Relaxed structures: NaSrHfNbO6

The Nb and Hf atoms of NaSrHfNbO6 were arranged in different patterns on the sites that they share. All patterns used one cell of 20 atoms with 4 of these sites, and the atoms and the lattice relaxed.

NaSrHfNbO6 (F-43m), relaxed in HSE06 (VASP):
{"group": "F-43m", "cell": {"a": 8.043}, "sites": [["Hf", "4c", 0.25, 0.25, 0.25], ["Na", "4a", 0, 0, 0], ["Nb", "4d", 0.25, 0.25, 0.75], ["O", "24g", 0.0052, 0.25, 0.75], ["Sr", "4b", 0, 0, 0.5]]}

NaSrHfNbO6 (F-43m), relaxed in PBEsol (VASP):
{"group": "F-43m", "cell": {"a": 8.047}, "sites": [["Hf", "4d", 0.25, 0.25, 0.75], ["Na", "4a", 0, 0, 0], ["Nb", "4c", 0.25, 0.25, 0.25], ["O", "24g", 0.0047, 0.25, 0.25], ["Sr", "4b", 0, 0, 0.5]]}

NaSrHfNbO6 (P42/mmc), unstable to distortion according to a learned potential, relaxed in HSE06 (VASP):
{"group": "P4_2/mmc", "cell": {"a": 5.686, "c": 8.059}, "sites": [["Hf", "2e", 0, 0, 0.25], ["Na", "2c", 0, 0.5, 0], ["Nb", "2f", 0.5, 0.5, 0.25], ["O", "2a", 0, 0, 0], ["O", "2b", 0.5, 0.5, 0], ["O", "8n", 0.2571, 0.2571, 0.25], ["Sr", "2d", 0, 0.5, 0.5]]}

NaSrHfNbO6 (P42/mmc), unstable to distortion according to a learned potential, relaxed in PBEsol (VASP):
{"group": "P4_2/mmc", "cell": {"a": 5.689, "c": 8.061}, "sites": [["Hf", "2e", 0, 0, 0.25], ["Na", "2c", 0, 0.5, 0], ["Nb", "2f", 0.5, 0.5, 0.25], ["O", "2a", 0, 0, 0], ["O", "2b", 0.5, 0.5, 0], ["O", "8n", 0.2564, 0.2564, 0.25], ["Sr", "2d", 0, 0.5, 0.5]]}

NaSrHfNbO6 (P42/mmc), unstable to distortion according to a learned potential, relaxed in r2SCAN (VASP):
{"group": "P4_2/mmc", "cell": {"a": 5.7, "c": 8.076}, "sites": [["Hf", "2e", 0, 0, 0.25], ["Na", "2c", 0, 0.5, 0], ["Nb", "2f", 0.5, 0.5, 0.25], ["O", "2a", 0, 0, 0], ["O", "2b", 0.5, 0.5, 0], ["O", "8n", 0.2563, 0.2563, 0.25], ["Sr", "2d", 0, 0.5, 0.5]]}

NaSrHfNbO6 (P4/nmm), unstable to distortion according to a learned potential, relaxed in HSE06 (VASP):
{"group": "P4/nmm", "origin": 2, "cell": {"a": 5.697, "c": 8.039}, "sites": [["Hf", "2a", 0.25, 0.75, 0], ["Na", "2c", 0.25, 0.25, 0.2315], ["Nb", "2b", 0.25, 0.75, 0.5], ["O", "4d", 0, 0, 0], ["O", "4e", 0, 0, 0.5], ["O", "4f", 0.25, 0.75, 0.2601], ["Sr", "2c", 0.25, 0.25, 0.7591]]}

NaSrHfNbO6 (P4/nmm), unstable to distortion according to a learned potential, relaxed in PBEsol (VASP):
{"group": "P4/nmm", "origin": 2, "cell": {"a": 5.699, "c": 8.043}, "sites": [["Hf", "2a", 0.25, 0.75, 0], ["Na", "2c", 0.25, 0.25, 0.2324], ["Nb", "2b", 0.25, 0.75, 0.5], ["O", "4d", 0, 0, 0], ["O", "4e", 0, 0, 0.5], ["O", "4f", 0.25, 0.75, 0.259], ["Sr", "2c", 0.25, 0.25, 0.7603]]}

NaSrHfNbO6 (P4/nmm), unstable to distortion according to a learned potential, relaxed in r2SCAN (VASP):
{"group": "P4/nmm", "origin": 2, "cell": {"a": 5.711, "c": 8.059}, "sites": [["Hf", "2a", 0.25, 0.75, 0], ["Na", "2c", 0.25, 0.25, 0.23], ["Nb", "2b", 0.25, 0.75, 0.5], ["O", "4d", 0, 0, 0], ["O", "4e", 0, 0, 0.5], ["O", "4f", 0.25, 0.75, 0.2591], ["Sr", "2c", 0.25, 0.25, 0.7595]]}
